Relaxed structures: RbCdInCl6

In RbCdInCl6, every Rb atom was replaced by Na, K or Cs. Each began in the structure of RbCdInCl6, and the atoms and the lattice relaxed within its symmetry.

RbCdInCl6 (P312), relaxed in PBEsol (VASP):
{"group": "P312", "cell": {"a": 6.679, "c": 7.211}, "sites": [["Cd", "1d", "1/3", "2/3", 0.5], ["Cl", "6l", 0.3757, 0.0107, 0.7038], ["In", "1f", "2/3", "1/3", 0.5], ["Rb", "1a", 0, 0, 0]]}

RbCdInCl6 (P312), relaxed in optPBE-vdW (VASP):
{"group": "P312", "cell": {"a": 6.84, "c": 6.955}, "sites": [["Cd", "1d", "1/3", "2/3", 0.5], ["Cl", "6l", 0.3825, 0.0115, 0.7164], ["In", "1f", "2/3", "1/3", 0.5], ["Rb", "1a", 0, 0, 0]]}

RbCdInCl6 (P312), relaxed in r2SCAN (VASP):
{"group": "P312", "cell": {"a": 6.714, "c": 7.267}, "sites": [["Cd", "1d", "1/3", "2/3", 0.5], ["Cl", "6l", 0.3749, 0.0118, 0.7026], ["In", "1f", "2/3", "1/3", 0.5], ["Rb", "1a", 0, 0, 0]]}

NaCdInCl6 (P312), relaxed in r2SCAN (VASP):
{"group": "P312", "cell": {"a": 6.607, "c": 6.121}, "sites": [["Cd", "1d", "1/3", "2/3", 0.5], ["Cl", "6l", 0.3599, 0.0117, 0.7376], ["In", "1f", "2/3", "1/3", 0.5], ["Na", "1a", 0, 0, 0]]}

KCdInCl6 (P312), relaxed in r2SCAN (VASP):
{"group": "P312", "cell": {"a": 6.707, "c": 6.812}, "sites": [["Cd", "1d", "1/3", "2/3", 0.5], ["Cl", "6l", 0.3734, 0.0118, 0.7157], ["In", "1f", "2/3", "1/3", 0.5], ["K", "1a", 0, 0, 0]]}

CsCdInCl6 (P312), relaxed in PBEsol (VASP):
{"group": "P312", "cell": {"a": 6.689, "c": 7.676}, "sites": [["Cd", "1d", "1/3", "2/3", 0.5], ["Cl", "6l", 0.3768, 0.0107, 0.6917], ["Cs", "1a", 0, 0, 0], ["In", "1f", "2/3", "1/3", 0.5]]}

CsCdInCl6 (P312), relaxed in optPBE-vdW (VASP):
{"group": "P312", "cell": {"a": 6.826, "c": 7.574}, "sites": [["Cd", "1d", "1/3", "2/3", 0.5], ["Cl", "6l", 0.3816, 0.0115, 0.699], ["Cs", "1a", 0, 0, 0], ["In", "1f", "2/3", "1/3", 0.5]]}

KCdInCl6 (P312), held on the lattice of RbCdInCl6, relaxed in PBEsol (VASP):
{"group": "P312", "cell": {"a": 6.679, "c": 7.211}, "sites": [["Cd", "1d", "1/3", "2/3", 0.5], ["Cl", "6l", 0.3713, 0.011, 0.7032], ["In", "1f", "2/3", "1/3", 0.5], ["K", "1a", 0, 0, 0]]}

KCdInCl6 (P312), held on the lattice of RbCdInCl6, relaxed in r2SCAN (VASP):
{"group": "P312", "cell": {"a": 6.715, "c": 7.266}, "sites": [["Cd", "1d", "1/3", "2/3", 0.5], ["Cl", "6l", 0.37, 0.0123, 0.702], ["In", "1f", "2/3", "1/3", 0.5], ["K", "1a", 0, 0, 0]]}
